Relaxed structures: MgCd2HgTe4

In MgCd2HgTe4, every Te atom was replaced by S or Se. Each began in the structure of MgCd2HgTe4, and the atoms and the lattice relaxed within its symmetry.

MgCd2HgTe4 (Amm2), relaxed in r2SCAN (our DFT code):
{"group": "Amm2", "cell": {"a": 4.632, "b": 9.234, "c": 13.068}, "sites": [["Cd", "4d", 0, 0.2481, 0.2498], ["Hg", "2b", 0.5, 0, 0.0005], ["Mg", "2b", 0.5, 0, 0.4987], ["Te", "2a", 0, 0, 0.378], ["Te", "2a", 0, 0, 0.8744], ["Te", "4e", 0.5, 0.2464, 0.6243]]}

MgCd2HgTe4 (Amm2), relaxed in PBEsol (our DFT code):
{"group": "Amm2", "cell": {"a": 4.593, "b": 9.154, "c": 12.953}, "sites": [["Cd", "4d", 0, 0.2486, 0.2498], ["Hg", "2b", 0.5, 0, 0.0003], ["Mg", "2b", 0.5, 0, 0.4988], ["Te", "2a", 0, 0, 0.3769], ["Te", "2a", 0, 0, 0.8745], ["Te", "4e", 0.5, 0.2475, 0.6249]]}

MgCd2HgTe4 (Amm2), relaxed in r2SCAN+D3(BJ) (our DFT code):
{"group": "Amm2", "cell": {"a": 4.605, "b": 9.177, "c": 12.987}, "sites": [["Cd", "4d", 0, 0.248, 0.2498], ["Hg", "2b", 0.5, 0, 0.0005], ["Mg", "2b", 0.5, 0, 0.4986], ["Te", "2a", 0, 0, 0.3782], ["Te", "2a", 0, 0, 0.8744], ["Te", "4e", 0.5, 0.2462, 0.6243]]}

MgCd2HgTe4 (Amm2), relaxed in LDA (CP2K):
{"group": "Amm2", "cell": {"a": 4.569, "b": 9.118, "c": 12.88}, "sites": [["Cd", "4d", 0, 0.2484, 0.2499], ["Hg", "2b", 0.5, 0, 0.9992], ["Mg", "2b", 0.5, 0, 0.5002], ["Te", "2a", 0, 0, 0.3772], ["Te", "2a", 0, 0, 0.8738], ["Te", "4e", 0.5, 0.249, 0.625]]}

MgCd2HgS4 (Amm2), relaxed in r2SCAN (our DFT code):
{"group": "Amm2", "cell": {"a": 4.134, "b": 8.243, "c": 11.664}, "sites": [["Cd", "4d", 0, 0.2471, 0.2497], ["Hg", "2b", 0.5, 0, 0.0019], ["Mg", "2b", 0.5, 0, 0.498], ["S", "2a", 0, 0, 0.3813], ["S", "2a", 0, 0, 0.8735], ["S", "4e", 0.5, 0.2411, 0.6229]]}

MgCd2HgS4 (Amm2), relaxed in PBEsol (our DFT code):
{"group": "Amm2", "cell": {"a": 4.108, "b": 8.176, "c": 11.578}, "sites": [["Cd", "4d", 0, 0.2474, 0.2497], ["Hg", "2b", 0.5, 0, 0.0015], ["Mg", "2b", 0.5, 0, 0.498], ["S", "2a", 0, 0, 0.3802], ["S", "2a", 0, 0, 0.8737], ["S", "4e", 0.5, 0.2425, 0.6237]]}

MgCd2HgS4 (Amm2), relaxed in r2SCAN+D3(BJ) (our DFT code):
{"group": "Amm2", "cell": {"a": 4.113, "b": 8.199, "c": 11.603}, "sites": [["Cd", "4d", 0, 0.2469, 0.2497], ["Hg", "2b", 0.5, 0, 0.0021], ["Mg", "2b", 0.5, 0, 0.4978], ["S", "2a", 0, 0, 0.3814], ["S", "2a", 0, 0, 0.8735], ["S", "4e", 0.5, 0.2408, 0.6229]]}

MgCd2HgS4 (Amm2), relaxed in LDA (CP2K):
{"group": "Amm2", "cell": {"a": 4.094, "b": 8.147, "c": 11.508}, "sites": [["Cd", "4d", 0, 0.247, 0.2496], ["Hg", "2b", 0.5, 0, 0.0004], ["Mg", "2b", 0.5, 0, 0.4989], ["S", "2a", 0, 0, 0.3804], ["S", "2a", 0, 0, 0.8738], ["S", "4e", 0.5, 0.2445, 0.6237]]}

MgCd2HgSe4 (Amm2), relaxed in r2SCAN (our DFT code):
{"group": "Amm2", "cell": {"a": 4.322, "b": 8.612, "c": 12.19}, "sites": [["Cd", "4d", 0, 0.2471, 0.2497], ["Hg", "2b", 0.5, 0, 0.0015], ["Mg", "2b", 0.5, 0, 0.498], ["Se", "2a", 0, 0, 0.3805], ["Se", "2a", 0, 0, 0.8735], ["Se", "4e", 0.5, 0.2424, 0.6235]]}

MgCd2HgSe4 (Amm2), relaxed in PBEsol (our DFT code):
{"group": "Amm2", "cell": {"a": 4.297, "b": 8.55, "c": 12.107}, "sites": [["Cd", "4d", 0, 0.2475, 0.2497], ["Hg", "2b", 0.5, 0, 0.0011], ["Mg", "2b", 0.5, 0, 0.498], ["Se", "2a", 0, 0, 0.3794], ["Se", "2a", 0, 0, 0.8738], ["Se", "4e", 0.5, 0.2438, 0.6242]]}

MgCd2HgSe4 (Amm2), relaxed in r2SCAN+D3(BJ) (our DFT code):
{"group": "Amm2", "cell": {"a": 4.299, "b": 8.564, "c": 12.122}, "sites": [["Cd", "4d", 0, 0.2469, 0.2497], ["Hg", "2b", 0.5, 0, 0.0016], ["Mg", "2b", 0.5, 0, 0.4979], ["Se", "2a", 0, 0, 0.3806], ["Se", "2a", 0, 0, 0.8735], ["Se", "4e", 0.5, 0.2421, 0.6235]]}

MgCd2HgSe4 (Amm2), relaxed in LDA (CP2K):
{"group": "Amm2", "cell": {"a": 4.272, "b": 8.507, "c": 12.017}, "sites": [["Cd", "4d", 0, 0.2467, 0.2497], ["Hg", "2b", 0.5, 0, 0.9991], ["Mg", "2b", 0.5, 0, 0.5001], ["Se", "2a", 0, 0, 0.38], ["Se", "2a", 0, 0, 0.8727], ["Se", "4e", 0.5, 0.2463, 0.6243]]}
